Relaxed structures: Fe3Ge

In Fe3Ge, one Fe atom in 24 was replaced by Rh or Hf. All runs used one cell of 32 atoms, in which the atoms and the lattice relaxed.

Rh substituting for Fe in Fe3Ge (Pm-3m), 1 in 24, spin-polarized, relaxed in r2SCAN:
{"group": "P4/mmm", "cell": {"a": 7.325, "c": 7.415}, "sites": [["Fe", "1b", 0, 0, 0.5], ["Fe", "1c", 0.5, 0.5, 0], ["Fe", "1d", 0.5, 0.5, 0.5], ["Fe", "2e", 0, 0.5, 0.5], ["Fe", "2f", 0, 0.5, 0], ["Fe", "8s", 0, 0.2539, 0.2561], ["Fe", "8t", 0.2509, 0.5, 0.2471], ["Ge", "4j", 0.2484, 0.2484, 0], ["Ge", "4k", 0.2525, 0.2525, 0.5], ["Rh", "1a", 0, 0, 0]]}

Rh substituting for Fe in Fe3Ge (Pm-3m), 1 in 24, spin-polarized, relaxed in PBEsol:
{"group": "P4/mmm", "cell": {"a": 7.142, "c": 7.297}, "sites": [["Fe", "1b", 0, 0, 0.5], ["Fe", "1c", 0.5, 0.5, 0], ["Fe", "1d", 0.5, 0.5, 0.5], ["Fe", "2e", 0, 0.5, 0.5], ["Fe", "2f", 0, 0.5, 0], ["Fe", "8s", 0, 0.2548, 0.2566], ["Fe", "8t", 0.2509, 0.5, 0.249], ["Ge", "4j", 0.2497, 0.2497, 0], ["Ge", "4k", 0.2517, 0.2517, 0.5], ["Rh", "1a", 0, 0, 0]]}

Rh substituting for Fe in Fe3Ge (Pm-3m), 1 in 24, spin-polarized, relaxed in r2SCAN+rVV10:
{"group": "P4/mmm", "cell": {"a": 7.295, "c": 7.387}, "sites": [["Fe", "1b", 0, 0, 0.5], ["Fe", "1c", 0.5, 0.5, 0], ["Fe", "1d", 0.5, 0.5, 0.5], ["Fe", "2e", 0, 0.5, 0.5], ["Fe", "2f", 0, 0.5, 0], ["Fe", "8s", 0, 0.254, 0.2561], ["Fe", "8t", 0.251, 0.5, 0.2473], ["Ge", "4j", 0.2485, 0.2485, 0], ["Ge", "4k", 0.2525, 0.2525, 0.5], ["Rh", "1a", 0, 0, 0]]}

Hf substituting for Fe in Fe3Ge (Pm-3m), 1 in 24, spin-polarized, relaxed in r2SCAN:
{"group": "P4/mmm", "cell": {"a": 7.383, "c": 7.406}, "sites": [["Fe", "1b", 0, 0, 0.5], ["Fe", "1c", 0.5, 0.5, 0], ["Fe", "1d", 0.5, 0.5, 0.5], ["Fe", "2e", 0, 0.5, 0.5], ["Fe", "2f", 0, 0.5, 0], ["Fe", "8s", 0, 0.2609, 0.2581], ["Fe", "8t", 0.2537, 0.5, 0.2526], ["Ge", "4j", 0.2583, 0.2583, 0], ["Ge", "4k", 0.2516, 0.2516, 0.5], ["Hf", "1a", 0, 0, 0]]}

Hf substituting for Fe in Fe3Ge (Pm-3m), 1 in 24, spin-polarized, relaxed in PBEsol:
{"group": "P4/mmm", "cell": {"a": 7.265, "c": 7.146}, "sites": [["Fe", "1b", 0, 0, 0.5], ["Fe", "1c", 0.5, 0.5, 0], ["Fe", "1d", 0.5, 0.5, 0.5], ["Fe", "2e", 0, 0.5, 0.5], ["Fe", "2f", 0, 0.5, 0], ["Fe", "8s", 0, 0.2616, 0.2543], ["Fe", "8t", 0.2519, 0.5, 0.2548], ["Ge", "4j", 0.262, 0.262, 0], ["Ge", "4k", 0.2494, 0.2494, 0.5], ["Hf", "1a", 0, 0, 0]]}

Hf substituting for Fe in Fe3Ge (Pm-3m), 1 in 24, spin-polarized, relaxed in r2SCAN+rVV10:
{"group": "P4/mmm", "cell": {"a": 7.356, "c": 7.38}, "sites": [["Fe", "1b", 0, 0, 0.5], ["Fe", "1c", 0.5, 0.5, 0], ["Fe", "1d", 0.5, 0.5, 0.5], ["Fe", "2e", 0, 0.5, 0.5], ["Fe", "2f", 0, 0.5, 0], ["Fe", "8s", 0, 0.2607, 0.2579], ["Fe", "8t", 0.2537, 0.5, 0.2527], ["Ge", "4j", 0.2584, 0.2584, 0], ["Ge", "4k", 0.2515, 0.2515, 0.5], ["Hf", "1a", 0, 0, 0]]}
